MoFe8 (I4/mmm)

This crystal was built from MoNi8 (I4/mmm) by replacing Ni by Fe.

How was it computed?
Quantum ESPRESSO relaxed the cell in PBEsol, with GBRV 1.5 ultrasoft PBEsol pseudopotentials, cutoffs of 50 Ry for the orbitals and 400 Ry for the density, and Gaussian smearing of 0.1 eV. A copy was also relaxed with the machine-learned potential PET-OMat-S.

Computing times, on virtual CPUs of a shared Intel Xeon server
Method | k-points | One run
PBEsol (Quantum ESPRESSO) | 9×9×9 | 4.4 min on 16 CPUs
r2SCAN (VASP) | 9×9×9 | not given
PET-OMat-S | n/a | under 1 s on 1 CPU
One run is the wall time to compute the 9-atom cell from scratch, at fixed geometry with those k-points, plus any analysis of its bands, orbitals and charges, which differs between methods.

The density of states is a broadened average over interpolated bands, and can be 20% or more from the value at the Fermi level itself. The spins were started parallel, and another order may lie lower.

Where are the atoms?
The crystal is tetragonal (I4/mmm). Its primitive cell in extended XYZ format, in Å:
9
Lattice="-3.7162 3.7162 1.7452 3.7162 -3.7162 1.7452 3.7162 3.7162 -1.7452" pbc="T T T"
Fe 2.422 2.422 0
Fe 1.294 1.294 1.745
Fe 1.294 -1.294 1.745
Fe -1.294 1.294 1.745
Fe 2.557 0 0
Fe 4.876 0 0
Fe 0 2.557 0
Fe 0 4.876 0
Mo 0 0 0

What does the calculation predict?
Property | PBEsol | PET-OMat-S
Formation energy (eV/atom) | 0.088 | 0.112
Spin moment per atom (μB) | 0.77 | n/a
Volume per atom (Å³) | 10.71 | 11.14
Bulk modulus (GPa) | n/a | 71
Density of states at E_F (states/eV per atom) | 1.23 | n/a

It has no band gap in PBEsol, and the states at the Fermi level are mainly Fe d.

What is known of its stability?
At 0 K, PET-OMat-S finds no imaginary vibration in a supercell of 72 atoms. In PBEsol it is unstable against its elements.